Crystal record: Sc2FeRuCo4C2 (I4/mmm)

This crystal was built from ScRuCo2C (P4/mmm) by replacing 50% of the Ru by Fe in an ordered pattern.

We optimised the atoms and lattice with plane-wave r2SCAN in VASP, keeping the symmetry. For comparison we relaxed it with PBEsol (VASP) and the machine-learned potential MACE-MPA-0.

Computing times, on virtual CPUs of a shared Intel Xeon server
Method | k-points | One run
r2SCAN (VASP) | 7×7×7 | not given
PBEsol (VASP) | 7×7×7 | not given
r2SCAN+SOC (VASP) | 7×7×7 | not given
LAK (VASP) | 7×7×7 | not given
MACE-MPA-0 | n/a | under 1 s on 1 CPU
PBEsol+DMFT (w2dynamics) | 10×10×10 | 14 min on 8 CPUs
One run is the wall time to compute the 10-atom cell from scratch, at fixed geometry with those k-points, plus any analysis of its bands, orbitals and charges, which differs between methods. DMFT's k-points and times are for primitive cells, which can have fewer atoms, and one run covers its bands and all the iterations of its loop.

r2SCAN tends to overstate a metal's moments. The formation energy's elemental references include diamond-cubic C. Bulk Sc2FeRuCo4C2 was computed with parallel spins. At its relaxed geometry under PBEsol, one antiparallel start ends within 15 meV per magnetic atom, so the true order is left open. That test may not hold for r2SCAN, which finds much larger moments.

Method | Formation energy (eV/atom) | Spin moment per atom (μB) | Volume per atom (Å³) | Bulk modulus (GPa)
r2SCAN | −0.225 | 0.41 | 11.60 | 200
PBEsol | −0.339 | 0.19 | 11.12 | 236
MACE-MPA-0 | −0.269 | n/a | 11.45 | 170

It has no band gap in r2SCAN. LAK in the program VASP disagrees on the spin moment per atom, giving 0.63 μB. OFR2 in the program VASP has no result, as it failed a test of convergence. The hybrid HSE06 in the program VASP has no result, as it failed a test of convergence. Dynamical mean-field theory (PBEsol+DMFT in w2dynamics; U = 7.3 eV and J = 0.88 eV on Co d; U = 6.6 eV and J = 0.82 eV on Fe d; U = 4.7 eV and J = 0.62 eV on Ru d) describes the paramagnet at 600 K. Such results depend on U and J. The paramagnet is a Fermi liquid. It has a mass enhancement of 1.9 and unscreened d moments of up to 0.8 μB.

At 0 K, PBEsol finds no imaginary vibration at the zone centre. Its r2SCAN energy of mixing from ScRuCo2C and ScFeCo2C in the P4/mmm structure is −14 meV/atom.

Tetragonal, I4/mmm (No. 139), with a = 5.427 Å, c = 7.877 Å
C 4e (0, 0, 0.243)
Sc 4c (0, 1/2, 0)
Co 8f (1/4, 1/4, 1/4)
Fe 2a (0, 0, 0)
Ru 2b (0, 0, 1/2)